Cubic Sc4Cu3Ag from first principles

This crystal was derived from ScAg (Pm-3m) by replacing 75% of the Ag by Cu in an ordered pattern.

Method
We optimised the atoms and lattice with plane-wave PBEsol in VASP, keeping the symmetry. For comparison we relaxed it with the machine-learned potential PET-OMAD-S.

Computing times, on virtual CPUs of a shared Intel Xeon server
Method | k-points | One run
PBEsol (VASP) | 7×7×7 | 95 s on 1 CPU
r2SCAN (VASP) | 7×7×7 | 7.4 min on 1 CPU
PET-OMAD-S | n/a | under 1 s on 1 CPU
One run is the wall time to compute the 8-atom cell from scratch, at fixed geometry with those k-points, plus any analysis of its bands, orbitals and charges, which differs between methods.

The thermal expansion is from quasi-harmonic theory to first order, for the perfect crystal. Against 85 measured crystals, PBEsol's mean coefficient was typically 8% off in insulators and 12% in metals, mostly too low, and one time in ten a quarter off or more. The phonons were computed in supercells, with k-meshes of their own and a smearing of 0.3 eV. The learned potential's expansion is only a rough guide: typically 10% off PBEsol's, and at times a third or more. A metal's electrons add a small part, which the learned potential leaves out. The heat capacity is that of harmonic phonons and any free electrons at the static lattice, with the work of expansion. Against 97 measured crystals, PBEsol's heat capacity was typically 1.5% off, and one time in ten 5% or more.

Structure
The crystal is cubic (Im-3m). Its primitive cell in JSON:
{"lattice_angstrom": [[3.2618, 3.2618, 3.2618], [-3.2618, 3.2618, -3.2618], [-3.2618, 3.2618, 3.2618]], "species": ["Sc", "Sc", "Sc", "Sc", "Cu", "Cu", "Cu", "Ag"], "fractional": [[0.5, 0.0, 0.0], [0.5, 0.5, 0.5], [0.0, 0.0, 0.5], [0.0, 0.5, 0.0], [0.0, 0.0, 0.0], [0.0, 0.5, 0.5], [0.5, 0.0, 0.5], [0.5, 0.5, 0.0]]}

Properties
Formation energy (eV/atom): PBEsol gives −0.252, PET-OMAD-S gives −0.257
Volume per atom (Å³): PBEsol gives 17.35, PET-OMAD-S gives 17.29
Mean linear thermal expansion coefficient at 300 K (10⁻⁶/K): PBEsol gives 14.0, PET-OMAD-S gives 14.4
Heat capacity at constant pressure at 300 K (J/(K·mol of atoms)): PBEsol gives 25.0, PET-OMAD-S gives 24.4

It has no band gap in PBEsol.

Stability
At 0 K, PBEsol finds no imaginary vibration at the zone centre. Its PBEsol energy of mixing from ScAg and ScCu in the Pm-3m structure is +20 meV/atom.